Relaxed structures: Ta5MoC3N3

A uniaxial stress strained Ta5MoC3N3 along [11-20]. Positive strain is tensile. The atoms and the rest of the lattice relaxed, so that the only stress is the imposed one.

Ta5MoC3N3 (P3m1), relaxed in PBEsol (Quantum ESPRESSO):
{"group": "P3m1", "cell": {"a": 2.981, "c": 16.4}, "sites": [["C", "1a", 0, 0, 0.1675], ["C", "1a", 0, 0, 0.4968], ["C", "1a", 0, 0, 0.8331], ["Mo", "1b", "1/3", "2/3", 0.4178], ["N", "1a", 0, 0, 0.0004], ["N", "1a", 0, 0, 0.3358], ["N", "1a", 0, 0, 0.6661], ["Ta", "1b", "1/3", "2/3", 0.0857], ["Ta", "1b", "1/3", "2/3", 0.7513], ["Ta", "1c", "2/3", "1/3", 0.2484], ["Ta", "1c", "2/3", "1/3", 0.5822], ["Ta", "1c", "2/3", "1/3", 0.9149]]}

Ta5MoC3N3 (P3m1), -2% uniaxial strain along [11-20], relaxed in PBEsol (Quantum ESPRESSO):
{"group": "Cm", "cell": {"a": 5.189, "b": 2.921, "c": 16.476, "beta": 90.08}, "sites": [["C", "2a", 0.0003, 0, 0.8331], ["C", "2a", 0.0003, 0, 0.1675], ["C", "2a", 0.4996, 0.5, 0.4966], ["Mo", "2a", 0.1665, 0.5, 0.4177], ["N", "2a", 0.0002, 0, 0.336], ["N", "2a", 0.0004, 0, 0.0004], ["N", "2a", 0.4998, 0.5, 0.666], ["Ta", "2a", 0.1682, 0.5, 0.7514], ["Ta", "2a", 0.1683, 0.5, 0.0857], ["Ta", "2a", 0.3315, 0, 0.5822], ["Ta", "2a", 0.3322, 0, 0.2484], ["Ta", "2a", 0.3325, 0, 0.9149]]}

Ta5MoC3N3 (P3m1), -1% uniaxial strain along [11-20], relaxed in PBEsol (Quantum ESPRESSO):
{"group": "Cm", "cell": {"a": 5.176, "b": 2.951, "c": 16.437, "beta": 90.04}, "sites": [["C", "2a", 0.0002, 0, 0.1675], ["C", "2a", 0.0002, 0, 0.8331], ["C", "2a", 0.4998, 0.5, 0.4967], ["Mo", "2a", 0.1666, 0.5, 0.4177], ["N", "2a", 0.0001, 0, 0.3359], ["N", "2a", 0.0002, 0, 0.0004], ["N", "2a", 0.5, 0.5, 0.6661], ["Ta", "2a", 0.1674, 0.5, 0.7513], ["Ta", "2a", 0.1674, 0.5, 0.0857], ["Ta", "2a", 0.3325, 0, 0.5822], ["Ta", "2a", 0.3329, 0, 0.2484], ["Ta", "2a", 0.3329, 0, 0.9149]]}

Ta5MoC3N3 (P3m1), +1% uniaxial strain along [11-20], relaxed in PBEsol (Quantum ESPRESSO):
{"group": "Cm", "cell": {"a": 5.151, "b": 3.011, "c": 16.364, "beta": 90.05}, "sites": [["C", "2a", 0.0001, 0, 0.1675], ["C", "2a", 0.0002, 0, 0.8331], ["C", "2a", 0.4998, 0.5, 0.4969], ["Mo", "2a", 0.3331, 0, 0.4178], ["N", "2a", 0, 0, 0.6661], ["N", "2a", 0, 0, 0.3358], ["N", "2a", 0.0001, 0, 0.0003], ["Ta", "2a", 0.166, 0.5, 0.5821], ["Ta", "2a", 0.1663, 0.5, 0.2484], ["Ta", "2a", 0.1664, 0.5, 0.9149], ["Ta", "2a", 0.3339, 0, 0.0857], ["Ta", "2a", 0.334, 0, 0.7513]]}

Ta5MoC3N3 (P3m1), +2% uniaxial strain along [11-20], relaxed in PBEsol (Quantum ESPRESSO):
{"group": "Cm", "cell": {"a": 5.139, "b": 3.041, "c": 16.328, "beta": 90.11}, "sites": [["C", "2a", 0.0003, 0, 0.1675], ["C", "2a", 0.0004, 0, 0.8331], ["C", "2a", 0.4996, 0.5, 0.497], ["Mo", "2a", 0.333, 0, 0.4179], ["N", "2a", 0, 0, 0.6661], ["N", "2a", 0.0001, 0, 0.3356], ["N", "2a", 0.0003, 0, 0.0004], ["Ta", "2a", 0.1654, 0.5, 0.5821], ["Ta", "2a", 0.166, 0.5, 0.2484], ["Ta", "2a", 0.1661, 0.5, 0.9149], ["Ta", "2a", 0.3344, 0, 0.0858], ["Ta", "2a", 0.3345, 0, 0.7513]]}

Ta5MoC3N3 (P3m1), +2% uniaxial strain along [11-20], other dimensions held, relaxed in PBEsol (Quantum ESPRESSO):
{"group": "Cm", "cell": {"a": 5.163, "b": 3.041, "c": 16.4, "beta": 90.0}, "sites": [["C", "2a", 0.0003, 0, 0.1675], ["C", "2a", 0.0003, 0, 0.8331], ["C", "2a", 0.4996, 0.5, 0.4969], ["Mo", "2a", 0.3329, 0, 0.4179], ["N", "2a", 0.0001, 0, 0.3357], ["N", "2a", 0.0002, 0, 0.0003], ["N", "2a", 0.5, 0.5, 0.6661], ["Ta", "2a", 0.1656, 0.5, 0.5821], ["Ta", "2a", 0.1662, 0.5, 0.2483], ["Ta", "2a", 0.1663, 0.5, 0.9149], ["Ta", "2a", 0.3342, 0, 0.0858], ["Ta", "2a", 0.3342, 0, 0.7514]]}
